Relaxed structures: Rh4PdGa5

Films of Rh4PdGa5 were cut with (110) or (101) faces. Each has the bulk's composition, and bare surfaces. Indices refer to the conventional cell of the ordered crystal (P4/mmm). On the cubic axes of the simpler crystal in which Rh and Pd aren't told apart, (110) is of the type {110} and (101) is of the type {510}. The in-plane lattice was held at the bulk's, and all atoms relaxed.

The (110) surface of Rh4PdGa5 (P4/mmm), 8.4 Å film, relaxed in PBEsol (GPAW):
40
Lattice="15.5834 0 0 0 4.1981 0 0 0 19.2762" pbc="T T F"
Ga 1.672 0 6.341
Ga 4.722 0 6.345
Ga 10.861 0 6.345
Ga 13.912 0 6.341
Ga 7.792 0 6.353
Pd 0 2.099 6.601
Rh 3.142 2.099 6.582
Rh 6.248 2.099 6.575
Rh 9.336 2.099 6.575
Rh 12.441 2.099 6.582
Rh 3.177 0 8.647
Rh 6.259 0 8.633
Rh 9.324 0 8.633
Rh 12.406 0 8.647
Ga 1.65 2.099 8.564
Ga 4.721 2.099 8.566
Ga 7.792 2.099 8.568
Ga 10.862 2.099 8.566
Ga 13.933 2.099 8.564
Pd 0 0 8.661
Pd 0 2.099 10.615
Rh 3.177 2.099 10.629
Rh 6.259 2.099 10.643
Rh 9.324 2.099 10.643
Rh 12.406 2.099 10.629
Ga 1.65 0 10.712
Ga 4.721 0 10.711
Ga 7.792 0 10.708
Ga 10.862 0 10.711
Ga 13.933 0 10.712
Pd 0 0 12.675
Rh 3.142 0 12.695
Rh 6.248 0 12.701
Rh 9.336 0 12.701
Rh 12.441 0 12.695
Ga 1.672 2.099 12.935
Ga 4.722 2.099 12.931
Ga 7.792 2.099 12.923
Ga 10.861 2.099 12.931
Ga 13.912 2.099 12.935

The (101) surface of Rh4PdGa5 (P4/mmm), 11.6 Å film, relaxed in PBEsol (GPAW):
40
Lattice="15.8636 0 0 0 2.9685 0 0 0 24.0614" pbc="T T F"
Ga 1.044 1.484 6.609
Rh 9.205 0 6.713
Ga 4.332 1.484 7.175
Rh 12.194 0 7.271
Ga 7.439 1.484 7.493
Pd 15.18 0 7.735
Rh 2.515 0 8.14
Ga 10.456 1.484 8.233
Rh 5.731 0 8.719
Ga 13.369 1.484 8.813
Ga 0.732 1.484 9.424
Rh 8.642 0 9.489
Ga 3.881 1.484 9.925
Rh 11.604 0 10.127
Ga 6.869 1.484 10.541
Pd 14.676 0 10.596
Rh 2.103 0 11.059
Ga 9.811 1.484 11.208
Rh 5.097 0 11.685
Ga 12.833 1.484 11.807
Ga 0.272 1.484 12.254
Rh 8.008 0 12.377
Ga 3.294 1.484 12.853
Rh 11.002 0 13.002
Pd 14.293 0 13.465
Ga 6.237 1.484 13.52
Rh 1.501 0 13.934
Ga 9.224 1.484 14.137
Rh 4.463 0 14.573
Ga 12.373 1.484 14.638
Ga 15.6 1.484 15.249
Rh 7.374 0 15.342
Ga 2.649 1.484 15.829
Rh 10.59 0 15.921
Pd 13.788 0 16.326
Ga 5.666 1.484 16.569
Rh 0.911 0 16.79
Ga 8.773 1.484 16.886
Rh 3.9 0 17.348
Ga 12.061 1.484 17.452
